Computed properties of In6GaAlSb8 (R3m)

In6GaAlSb8 was derived from In6GaAlP8 (R3m; itself made from InP by substitution) by replacing P by Sb.

The geometry is from r2SCAN (500 eV cutoff) under symmetry constraints. Single-point runs followed with the hybrid HSE06.

Computing times, on virtual CPUs of a shared AMD EPYC server
Method | k-points | One run
r2SCAN | 7×7×7 | 2.4 min on 6 CPUs
r2SCAN+rVV10 | 7×7×7 | 91 s on 4 CPUs
HSE06 | 4×4×4 | 1.8 min on 8 CPUs
HISS+SOC | 4×4×4 | 7.1 min on 16 CPUs
One run is the wall time to compute the 16-atom cell from scratch, at fixed geometry with those k-points, plus any analysis of its bands, orbitals and charges, which differs between methods.

Spin-orbit coupling is left out of the properties listed below, though the crystal holds Sb. For the thermal conductivity, force constants were fitted to randomly displaced supercells, with k-meshes of their own, for the phonons' Boltzmann equation with three-phonon, four-phonon and isotope scattering. The crystal is perfect, ordered and at its 0 K volume, and conduction and scattering by electrons are left out. With r2SCAN or PBEsol, half of about 90 measured crystals came within a fifth and nine in ten within a factor of 2, not counting the softest and most anharmonic, for which no value is given. Where a gap was too narrow for Born charges, long-range dipole forces are left out, which in tests changed a value by up to about 10%. A random alloy can conduct several times less than an ordered one, and tens of times less if its masses differ widely. A learned potential lacks long-range dipole forces, and is typically 10 to 25% from DFT.

The crystal is trigonal (R3m). Its primitive cell in extended XYZ format, in Å:
16
Lattice="2.283 3.9543 0 -2.283 3.9543 0 0 -2.6362 29.8435" pbc="T T T"
Al 0 2.636 14.829
Sb 0 0 2.922
Sb 0 2.636 6.749
Sb 0 5.272 10.207
Sb 0 0 14.036
Sb 0 2.636 17.501
Sb 0 5.272 21.317
Sb 0 0 25.133
Sb 0 2.636 28.949
Ga 0 5.272 7.546
In 0 0 0.091
In 0 2.636 3.909
In 0 0 11.191
In 0 5.272 18.489
In 0 0 22.301
In 0 2.636 26.118

At 0 K, r2SCAN finds no imaginary vibration at the zone centre.

Band gap (eV): r2SCAN gives 0.00, HSE06 gives 0.24
Formation energy (eV/atom): r2SCAN gives −0.230
Volume per atom (Å³): r2SCAN gives 33.68
Mean lattice thermal conductivity at 300 K (W/(m K)): r2SCAN gives 10.4

It has no band gap in r2SCAN. PBEsol in a DFT program disagrees on the formation energy, giving −0.072 eV/atom. The machine-learned potential PET-OMAD-S disagrees on the formation energy, giving −0.074 eV/atom.